Relaxed structures: WMoN2

One point defect at a time was put into WMoN2: W vacancy; B interstitial. The perfect cell has 36 atoms. Its lattice was held, and the atoms relaxed.

A neutral W vacancy in WMoN2 (P3m1), 36-atom cell, relaxed in PBE:
{"group": "R3m", "cell": {"a": 8.808, "c": 19.055}, "sites": [["Mo", "9b", 0.2178, 0.4357, 0.4409], ["Mo", "9b", 0.219, 0.438, 0.1096], ["Mo", "9b", 0.2214, 0.4429, 0.7721], ["N", "3a", 0, 0, 0.0457], ["N", "3a", 0, 0, 0.3845], ["N", "3a", 0, 0, 0.7274], ["N", "9b", 0.2173, 0.1086, 0.88], ["N", "9b", 0.2178, 0.1089, 0.2128], ["N", "9b", 0.222, 0.4441, 0.2142], ["N", "18c", 0.0047, 0.336, 0.3748], ["W", "3a", 0, 0, 0.2824], ["W", "3a", 0, 0, 0.943], ["W", "18c", 0.0025, 0.3405, 0.9369]]}

A neutral B interstitial in WMoN2 (P3m1), 36-atom cell, relaxed in PBE:
37
Lattice="-4.4038 -2.5425 6.3517 0 5.0851 6.3517 -4.4038 2.5425 -6.3517" pbc="T T T"
Mo -5.896 1.705 -4.127
N -3.3 3.366 -2.812
W -4.381 0.83 -1.311
W -7.335 0.779 -1.178
W -5.813 3.415 -1.178
W -1.43 0.806 -1.021
W -4.486 5.976 -1.037
W -3.039 3.378 -0.835
N -5.832 1.668 -0.057
N -3 1.565 0.063
N -4.496 4.342 0.219
B -5.514 1.484 1.274
Mo -4.514 -0.712 2.095
Mo -3.112 1.717 2.095
Mo -0.065 1.7 2.123
Mo -7.236 -0.659 2.193
Mo -4.519 4.048 2.193
Mo -1.444 4.22 2.236
N -4.275 5.854 3.059
N -1.616 0.942 3.205
Mo -5.901 1.708 3.307
N -2.915 3.373 3.353
N -6.036 3.711 3.54
N -4.195 0.723 3.555
W -2.884 3.372 5.331
W -4.4 0.842 5.527
W -5.916 3.479 5.516
N -4.327 4.353 6.415
N -4.263 -0.966 6.486
N -2.767 1.627 6.486
N -5.907 1.711 6.633
N -7.48 4.259 6.571
N -1.502 4.253 6.593
Mo -2.976 1.743 8.475
N -3.096 3.465 9.557
N -4.362 0.819 9.691
N -5.851 3.374 9.705
